Relaxed structures: Zn6S3SeTe2

In Zn6S3SeTe2, every Zn atom was replaced by Mg or Mn. Each began in the structure of Zn6S3SeTe2, and the atoms and the lattice relaxed within its symmetry.

Mn6S3SeTe2 (Cm), held on the lattice of Zn6S3SeTe2, spin-polarized, relaxed in PBEsol (Quantum ESPRESSO) (doubtful: the cells may differ in a second way, such as a distortion that only some of them made, so their differences needn't come from the stated change):
{"group": "Cm", "cell": {"a": 14.781, "b": 3.99, "c": 9.503, "beta": 105.9}, "sites": [["Mn", "2a", 0.0522, 0, 0.6097], ["Mn", "2a", 0.11, 0, 0.2231], ["Mn", "2a", 0.257, 0.5, 0.9791], ["Mn", "2a", 0.2847, 0.5, 0.5644], ["Mn", "2a", 0.3769, 0, 0.193], ["Mn", "2a", 0.4251, 0, 0.9272], ["S", "2a", 0.0236, 0.5, 0.1634], ["S", "2a", 0.2217, 0, 0.0891], ["S", "2a", 0.3511, 0.5, 0.8188], ["Se", "2a", 0.1824, 0, 0.4931], ["Te", "2a", 0.0718, 0.5, 0.7978], ["Te", "2a", 0.3975, 0.5, 0.3873]]}
